Relaxed structures: ZrO2

A uniaxial stress strained ZrO2 along [001]. Positive strain is tensile. The atoms and the rest of the lattice relaxed, so that the only stress is the imposed one.

ZrO2 (Pca21), -1.6% uniaxial strain along [001], relaxed in PBE (VASP):
{"group": "Pca2_1", "cell": {"a": 5.341, "b": 5.123, "c": 5.048}, "sites": [["O", "4a", 0.1336, 0.0678, 0.882], ["O", "4a", 0.2273, 0.5354, 0.4895], ["Zr", "4a", 0.0304, 0.2659, 0.2415]]}

ZrO2 (Pca21), -1.6% uniaxial strain along [001], relaxed in r2SCAN+rVV10 (VASP):
{"group": "Pca2_1", "cell": {"a": 5.292, "b": 5.085, "c": 5.006}, "sites": [["O", "4a", 0.1295, 0.074, 0.8754], ["O", "4a", 0.2335, 0.5391, 0.4931], ["Zr", "4a", 0.0308, 0.2672, 0.2445]]}

ZrO2 (Pca21), -0.8% uniaxial strain along [001], relaxed in PBE (VASP):
{"group": "Pca2_1", "cell": {"a": 5.333, "b": 5.112, "c": 5.089}, "sites": [["O", "4a", 0.1347, 0.0665, 0.8837], ["O", "4a", 0.2268, 0.535, 0.4887], ["Zr", "4a", 0.0304, 0.2658, 0.2406]]}

ZrO2 (Pca21), -0.8% uniaxial strain along [001], relaxed in r2SCAN+rVV10 (VASP):
{"group": "Pca2_1", "cell": {"a": 5.284, "b": 5.076, "c": 5.047}, "sites": [["O", "4a", 0.1311, 0.0721, 0.8779], ["O", "4a", 0.2327, 0.5386, 0.4919], ["Zr", "4a", 0.0308, 0.2671, 0.2432]]}

ZrO2 (Pca21), +0.8% uniaxial strain along [001], relaxed in PBE (VASP):
{"group": "Pca2_1", "cell": {"a": 5.317, "b": 5.09, "c": 5.171}, "sites": [["O", "4a", 0.1363, 0.0643, 0.886], ["O", "4a", 0.2259, 0.5346, 0.4877], ["Zr", "4a", 0.0307, 0.2658, 0.2393]]}

ZrO2 (Pca21), +0.8% uniaxial strain along [001], relaxed in r2SCAN+rVV10 (VASP):
{"group": "Pca2_1", "cell": {"a": 5.266, "b": 5.056, "c": 5.128}, "sites": [["O", "4a", 0.1335, 0.0692, 0.8816], ["O", "4a", 0.2317, 0.5381, 0.4899], ["Zr", "4a", 0.0308, 0.267, 0.2414]]}

ZrO2 (Pca21), +1.6% uniaxial strain along [001], relaxed in PBE (VASP):
{"group": "Pca2_1", "cell": {"a": 5.309, "b": 5.079, "c": 5.212}, "sites": [["O", "4a", 0.1367, 0.0637, 0.8865], ["O", "4a", 0.2256, 0.5346, 0.4875], ["Zr", "4a", 0.0309, 0.2659, 0.2389]]}

ZrO2 (Pca21), +1.6% uniaxial strain along [001], relaxed in r2SCAN+rVV10 (VASP):
{"group": "Pca2_1", "cell": {"a": 5.258, "b": 5.045, "c": 5.169}, "sites": [["O", "4a", 0.1343, 0.0683, 0.8827], ["O", "4a", 0.2313, 0.538, 0.4895], ["Zr", "4a", 0.0309, 0.2671, 0.2409]]}

ZrO2 (Pca21), +1.6% uniaxial strain along [001], other dimensions held, relaxed in PBE (VASP):
{"group": "Pca2_1", "cell": {"a": 5.324, "b": 5.102, "c": 5.212}, "sites": [["O", "4a", 0.1376, 0.062, 0.8881], ["O", "4a", 0.2233, 0.5328, 0.4869], ["Zr", "4a", 0.0306, 0.2652, 0.238]]}

ZrO2 (Pca21), +1.6% uniaxial strain along [001], other dimensions held, relaxed in r2SCAN+rVV10 (VASP):
{"group": "Pca2_1", "cell": {"a": 5.274, "b": 5.066, "c": 5.169}, "sites": [["O", "4a", 0.1353, 0.0668, 0.8841], ["O", "4a", 0.2296, 0.5365, 0.4888], ["Zr", "4a", 0.0307, 0.2666, 0.2401]]}
